Monoclinic In4SeS3 from first principles

In4SeS3 was derived from InS (Pnnm) by replacing 25% of the S by Se in an ordered pattern.

How was it computed?
PBEsol: plane-wave DFT, gave the structure
PBE0: hybrid DFT, at the PBEsol geometry
PET-MAD-S 1.6+D3(BJ): machine-learned potential, relaxed for itself

Computing times, on virtual CPUs of a shared Intel Xeon (Granite Rapids) server
Method | k-points | One run
PBEsol | 6×3×7 | 1.9 min on 1 CPU
PBE0 | 4×2×4 | 3.1 min on 2 CPUs
PET-MAD-S 1.6+D3(BJ) | n/a | under 1 s on 1 CPU
One run is the wall time to compute the 8-atom cell from scratch, at fixed geometry with those k-points, plus any analysis of its bands, orbitals and charges, which differs between methods.

The formation energy's elemental references include the S8 molecule. In PBEsol, the conduction edge lies off the points of symmetry and was only roughly located, which at times puts the electron mass 10% or more off. In PBEsol, the valence edge lies off the points of symmetry and was only roughly located, which at times puts the hole mass 10% or more off.

What does the calculation predict?
Property | Method and value
Band gap (eV) | PBEsol gives 0.67, PBE0 gives 1.97
Formation energy (eV/atom) | PBEsol gives −0.521, PET-MAD-S 1.6+D3(BJ) gives −0.734
Volume per atom (Å³) | PBEsol gives 23.76, PET-MAD-S 1.6+D3(BJ) gives 24.54
Mean static permittivity | PBEsol gives 19.9
Bulk modulus (GPa) | PBEsol gives 33, PET-MAD-S 1.6+D3(BJ) gives 34
Harmonic-mean electron mass (m_e) | PBEsol gives 0.218
Harmonic-mean hole mass (m_e) | PBEsol gives 0.31
Long-wavelength refractive index | PBEsol gives 3.37

In PBEsol the gap is indirect; the valence edge is mainly S p and Se p; the conduction edge is mainly In s and S p.

What is known of its stability?
At 0 K, PBEsol finds no imaginary vibration at the zone centre. Its PBEsol energy of mixing from InS and InSe in the Pnnm structure is +4 meV/atom.

Where are the atoms?
The crystal is monoclinic (Pm). Its primitive cell in POSCAR format:
In4SeS3
1.0
4.4221 0.0129 0
0.0277 10.7643 0
0 0 3.993
Se S In
1 3 4
Direct
0.5025 0.8529 0.5
0.4863 0.1519 0.5
0.0091 0.6489 0
0.9833 0.3498 0
0.3702 0.615 0.5
0.6217 0.3784 0.5
0.904 0.8803 0
0.123 0.1228 0